Relaxed structures: Ga2NCl

Hydrostatic pressure was applied to Ga2NCl. The atoms and the lattice relaxed at each pressure.

Ga2NCl (P-6m2), at 2 GPa, relaxed in rev-vdW-DF2 (VASP):
{"group": "P-6m2", "cell": {"a": 3.232, "c": 16.676}, "sites": [["Cl", "2h", "1/3", "2/3", 0.2117], ["Ga", "2g", 0, 0, 0.1073], ["Ga", "2h", "1/3", "2/3", 0.3914], ["N", "2g", 0, 0, 0.3923]]}

Ga2NCl (P-6m2), at 4 GPa, relaxed in rev-vdW-DF2 (VASP):
{"group": "P-6m2", "cell": {"a": 3.212, "c": 16.057}, "sites": [["Cl", "2h", "1/3", "2/3", 0.214], ["Ga", "2g", 0, 0, 0.1049], ["Ga", "2h", "1/3", "2/3", 0.3922], ["N", "2g", 0, 0, 0.3945]]}

Ga2NCl (P-6m2), at 8 GPa, relaxed in rev-vdW-DF2 (VASP):
{"group": "P-6m2", "cell": {"a": 3.178, "c": 15.226}, "sites": [["Cl", "2h", "1/3", "2/3", 0.2177], ["Ga", "2g", 0, 0, 0.1005], ["Ga", "2h", "1/3", "2/3", 0.3926], ["N", "2g", 0, 0, 0.3995]]}
